Relaxed structures: SnSe2

In SnSe2, one Sn atom in 9 was replaced by Mg or Si. All runs used one cell of 27 atoms, in which the atoms and the lattice relaxed.

Mg substituting for Sn in SnSe2 (P-3m1), 1 in 9, relaxed in r2SCAN+rVV10 (VASP):
{"group": "R-3m", "cell": {"a": 11.604, "c": 17.508}, "sites": [["Mg", "3a", 0, 0, 0], ["Se", "18h", 0.1099, 0.555, 0.7543], ["Se", "18h", 0.1108, 0.2217, 0.4206], ["Se", "18h", 0.111, 0.222, 0.7573], ["Sn", "6c", 0, 0, 0.3315], ["Sn", "18f", 0, 0.3302, 0]]}

Mg substituting for Sn in SnSe2 (P-3m1), 1 in 9, relaxed in rev-vdW-DF2 (VASP):
{"group": "R-3m", "cell": {"a": 11.751, "c": 16.941}, "sites": [["Mg", "3a", 0, 0, 0], ["Se", "18h", 0.1105, 0.221, 0.4247], ["Se", "18h", 0.1108, 0.5554, 0.4286], ["Se", "18h", 0.1109, 0.2218, 0.0916], ["Sn", "6c", 0, 0, 0.3312], ["Sn", "18f", 0, 0.3301, 0]]}

Mg substituting for Sn in SnSe2 (P-3m1), 1 in 9, relaxed in optPBE-vdW (VASP):
{"group": "R-3m", "cell": {"a": 11.859, "c": 17.526}, "sites": [["Mg", "3a", 0, 0, 0], ["Se", "18h", 0.1107, 0.2214, 0.422], ["Se", "18h", 0.1111, 0.2221, 0.0888], ["Se", "18h", 0.1111, 0.5555, 0.4257], ["Sn", "6c", 0, 0, 0.3313], ["Sn", "18f", 0, 0.3301, 0]]}

Si substituting for Sn in SnSe2 (P-3m1), 1 in 9, relaxed in r2SCAN+rVV10 (VASP):
{"group": "R-3m", "cell": {"a": 11.381, "c": 18.72}, "sites": [["Se", "18h", 0.1022, 0.2044, 0.0808], ["Se", "18h", 0.1093, 0.5546, 0.0857], ["Se", "18h", 0.1108, 0.2215, 0.7503], ["Si", "3a", 0, 0, 0], ["Sn", "6c", 0, 0, 0.3358], ["Sn", "18f", 0, 0.3308, 0]]}

Si substituting for Sn in SnSe2 (P-3m1), 1 in 9, relaxed in rev-vdW-DF2 (VASP):
{"group": "R-3m", "cell": {"a": 11.477, "c": 18.306}, "sites": [["Se", "18h", 0.1016, 0.2032, 0.0837], ["Se", "18h", 0.1082, 0.5541, 0.0894], ["Se", "18h", 0.1104, 0.2209, 0.7529], ["Si", "3a", 0, 0, 0], ["Sn", "6c", 0, 0, 0.3373], ["Sn", "18f", 0, 0.3306, 0]]}

Si substituting for Sn in SnSe2 (P-3m1), 1 in 9, relaxed in optPBE-vdW (VASP):
{"group": "R-3m", "cell": {"a": 11.6, "c": 18.951}, "sites": [["Se", "18h", 0.1017, 0.2034, 0.0812], ["Se", "18h", 0.1088, 0.5544, 0.0864], ["Se", "18h", 0.1106, 0.2212, 0.7505], ["Si", "3a", 0, 0, 0], ["Sn", "6c", 0, 0, 0.3367], ["Sn", "18f", 0, 0.3305, 0]]}
